Relaxed structures: Ti5MoC4Si2

One point defect at a time was put into Ti5MoC4Si2: Si vacancy (next to 6 Ti); Ti-on-Mo antisite. The perfect cell has 48 atoms. Its lattice was held, and the atoms relaxed.

Ti5MoC4Si2 (P3m1), relaxed in PBEsol:
{"group": "P3m1", "cell": {"a": 3.043, "c": 17.466}, "sites": [["C", "1a", 0, 0, 0.0713], ["C", "1a", 0, 0, 0.4287], ["C", "1c", "2/3", "1/3", 0.573], ["C", "1c", "2/3", "1/3", 0.9263], ["Mo", "1a", 0, 0, 0.6389], ["Si", "1b", "1/3", "2/3", 0.25], ["Si", "1b", "1/3", "2/3", 0.7486], ["Ti", "1a", 0, 0, 0.8626], ["Ti", "1b", "1/3", "2/3", 0.5023], ["Ti", "1b", "1/3", "2/3", 0.9985], ["Ti", "1c", "2/3", "1/3", 0.1346], ["Ti", "1c", "2/3", "1/3", 0.3652]]}

A neutral Si vacancy (next to 6 Ti) in Ti5MoC4Si2 (P3m1), 48-atom cell, relaxed in r2SCAN:
{"group": "P3m1", "cell": {"a": 6.139, "c": 17.535}, "sites": [["C", "1b", "1/3", "2/3", 0.5735], ["C", "1b", "1/3", "2/3", 0.9265], ["C", "1c", "2/3", "1/3", 0.073], ["C", "1c", "2/3", "1/3", 0.4276], ["C", "3d", 0.1665, 0.3331, 0.0728], ["C", "3d", 0.1665, 0.3331, 0.4278], ["C", "3d", 0.3348, 0.1674, 0.9254], ["C", "3d", 0.3354, 0.1677, 0.5743], ["Mo", "1b", "1/3", "2/3", 0.3619], ["Mo", "3d", 0.3327, 0.1664, 0.3616], ["Si", "1a", 0, 0, 0.2521], ["Si", "3d", 0.0009, 0.5004, 0.2523], ["Si", "3d", 0.0304, 0.5152, 0.7497], ["Ti", "1a", 0, 0, 0.0005], ["Ti", "1a", 0, 0, 0.4986], ["Ti", "1b", "1/3", "2/3", 0.1368], ["Ti", "1c", "2/3", "1/3", 0.6402], ["Ti", "1c", "2/3", "1/3", 0.8601], ["Ti", "3d", 0.1671, 0.3341, 0.6345], ["Ti", "3d", 0.1673, 0.3347, 0.8652], ["Ti", "3d", 0.3333, 0.1666, 0.1371], ["Ti", "3d", 0.5008, 0.0017, 0.0007], ["Ti", "3d", 0.5011, 0.0022, 0.4983]]}

A neutral Si vacancy (next to 6 Ti) in Ti5MoC4Si2 (P3m1), 48-atom cell, relaxed in PBEsol:
{"group": "P3m1", "cell": {"a": 6.086, "c": 17.466}, "sites": [["C", "1b", "1/3", "2/3", 0.5736], ["C", "1b", "1/3", "2/3", 0.9265], ["C", "1c", "2/3", "1/3", 0.0723], ["C", "1c", "2/3", "1/3", 0.4282], ["C", "3d", 0.1666, 0.3331, 0.4284], ["C", "3d", 0.1666, 0.3331, 0.0722], ["C", "3d", 0.3346, 0.1673, 0.9258], ["C", "3d", 0.3352, 0.1676, 0.574], ["Mo", "1b", "1/3", "2/3", 0.3626], ["Mo", "3d", 0.3328, 0.1664, 0.3623], ["Si", "1a", 0, 0, 0.2515], ["Si", "3d", 0.0007, 0.5003, 0.2517], ["Si", "3d", 0.026, 0.513, 0.7499], ["Ti", "1a", 0, 0, 0], ["Ti", "1a", 0, 0, 0.4993], ["Ti", "1b", "1/3", "2/3", 0.1361], ["Ti", "1c", "2/3", "1/3", 0.6397], ["Ti", "1c", "2/3", "1/3", 0.8608], ["Ti", "3d", 0.1669, 0.3338, 0.6351], ["Ti", "3d", 0.1671, 0.3343, 0.8649], ["Ti", "3d", 0.3333, 0.1666, 0.1363], ["Ti", "3d", 0.5007, 0.0013, 0.0003], ["Ti", "3d", 0.5009, 0.0018, 0.499]]}

A neutral Ti-on-Mo antisite in Ti5MoC4Si2 (P3m1), 48-atom cell, relaxed in r2SCAN:
{"group": "P3m1", "cell": {"a": 6.139, "c": 17.535}, "sites": [["C", "1a", 0, 0, 0.572], ["C", "1a", 0, 0, 0.9282], ["C", "1b", "1/3", "2/3", 0.0734], ["C", "1b", "1/3", "2/3", 0.4269], ["C", "3d", 0.0001, 0.5001, 0.9281], ["C", "3d", 0.3301, 0.165, 0.427], ["C", "3d", 0.3331, 0.1665, 0.074], ["C", "3d", 0.5, 0, 0.5718], ["Mo", "3d", 0.0001, 0.5001, 0.3616], ["Si", "1c", "2/3", "1/3", 0.2523], ["Si", "1c", "2/3", "1/3", 0.7497], ["Si", "3d", 0.166, 0.3321, 0.7498], ["Si", "3d", 0.1695, 0.3389, 0.2512], ["Ti", "1a", 0, 0, 0.1389], ["Ti", "1a", 0, 0, 0.3615], ["Ti", "1b", "1/3", "2/3", 0.6346], ["Ti", "1b", "1/3", "2/3", 0.865], ["Ti", "1c", "2/3", "1/3", 0.0014], ["Ti", "1c", "2/3", "1/3", 0.4974], ["Ti", "3d", 0.0003, 0.5002, 0.1372], ["Ti", "3d", 0.1664, 0.3329, 0.4977], ["Ti", "3d", 0.1665, 0.333, 0.0015], ["Ti", "3d", 0.3334, 0.1667, 0.8651], ["Ti", "3d", 0.334, 0.167, 0.6347]]}

A neutral Ti-on-Mo antisite in Ti5MoC4Si2 (P3m1), 48-atom cell, relaxed in PBEsol:
{"group": "P3m1", "cell": {"a": 6.086, "c": 17.466}, "sites": [["C", "1a", 0, 0, 0.5718], ["C", "1a", 0, 0, 0.9285], ["C", "1b", "1/3", "2/3", 0.0731], ["C", "1b", "1/3", "2/3", 0.4274], ["C", "3d", 0.0001, 0.5001, 0.9285], ["C", "3d", 0.3306, 0.1653, 0.4274], ["C", "3d", 0.3332, 0.1666, 0.0735], ["C", "3d", 0.5001, 0.0001, 0.5715], ["Mo", "3d", 0.0002, 0.5001, 0.3621], ["Si", "1c", "2/3", "1/3", 0.2516], ["Si", "1c", "2/3", "1/3", 0.7499], ["Si", "3d", 0.1663, 0.3325, 0.75], ["Si", "3d", 0.1681, 0.3361, 0.2508], ["Ti", "1a", 0, 0, 0.1381], ["Ti", "1a", 0, 0, 0.362], ["Ti", "1b", "1/3", "2/3", 0.6345], ["Ti", "1b", "1/3", "2/3", 0.8652], ["Ti", "1c", "2/3", "1/3", 0.0012], ["Ti", "1c", "2/3", "1/3", 0.4978], ["Ti", "3d", 0.0002, 0.5001, 0.1367], ["Ti", "3d", 0.1665, 0.3331, 0.4979], ["Ti", "3d", 0.1665, 0.3331, 0.0013], ["Ti", "3d", 0.3334, 0.1667, 0.8653], ["Ti", "3d", 0.3339, 0.167, 0.6346]]}
